Relaxed structures: Zr3Si3N8

Biaxial strain was applied to Zr3Si3N8 in the (0001) plane. Positive strain is tensile. Indices refer to the conventional cell of the ordered crystal (P-6). The atoms and the rest of the lattice relaxed, so that the only stress is the imposed one.

Zr3Si3N8 (P-6), -1.6% biaxial strain in the (0001) plane, relaxed in PBE (GPAW):
{"group": "P-6", "cell": {"a": 8.264, "c": 3.2}, "sites": [["N", "1c", "1/3", "2/3", 0], ["N", "1f", "2/3", "1/3", 0.5], ["N", "3j", 0.3687, 0.0439, 0], ["N", "3k", 0.3077, 0.2917, 0.5], ["Si", "3k", 0.4282, 0.1692, 0.5], ["Zr", "3j", 0.1519, 0.7615, 0]]}

Zr3Si3N8 (P-6), -0.8% biaxial strain in the (0001) plane, relaxed in PBE (GPAW):
{"group": "P-6", "cell": {"a": 8.331, "c": 3.187}, "sites": [["N", "1c", "1/3", "2/3", 0], ["N", "1f", "2/3", "1/3", 0.5], ["N", "3j", 0.3659, 0.0481, 0], ["N", "3k", 0.3102, 0.2977, 0.5], ["Si", "3k", 0.428, 0.1737, 0.5], ["Zr", "3j", 0.1563, 0.7657, 0]]}

Zr3Si3N8 (P-6), +0.8% biaxial strain in the (0001) plane, relaxed in PBE (GPAW):
{"group": "P-6", "cell": {"a": 8.466, "c": 3.159}, "sites": [["N", "1c", "1/3", "2/3", 0], ["N", "1f", "2/3", "1/3", 0.5], ["N", "3j", 0.3625, 0.0535, 0], ["N", "3k", 0.3133, 0.3055, 0.5], ["Si", "3k", 0.428, 0.1803, 0.5], ["Zr", "3j", 0.1625, 0.771, 0]]}

Zr3Si3N8 (P-6), +1.6% biaxial strain in the (0001) plane, relaxed in PBE (GPAW):
{"group": "P-6", "cell": {"a": 8.533, "c": 3.145}, "sites": [["N", "1c", "1/3", "2/3", 0], ["N", "1f", "2/3", "1/3", 0.5], ["N", "3j", 0.3614, 0.0555, 0], ["N", "3k", 0.3143, 0.3082, 0.5], ["Si", "3k", 0.4282, 0.1829, 0.5], ["Zr", "3j", 0.165, 0.7729, 0]]}

Zr3Si3N8 (P-6), +1.6% biaxial strain in the (0001) plane, other dimensions held, relaxed in PBE (GPAW):
{"group": "P-6", "cell": {"a": 8.533, "c": 3.173}, "sites": [["N", "1a", 0, 0, 0], ["N", "1d", "1/3", "2/3", 0.5], ["N", "3j", 0.0273, 0.3899, 0], ["N", "3k", 0.3574, 0.3381, 0.5], ["Si", "3k", 0.0943, 0.5169, 0.5], ["Zr", "3j", 0.2749, 0.1683, 0]]}
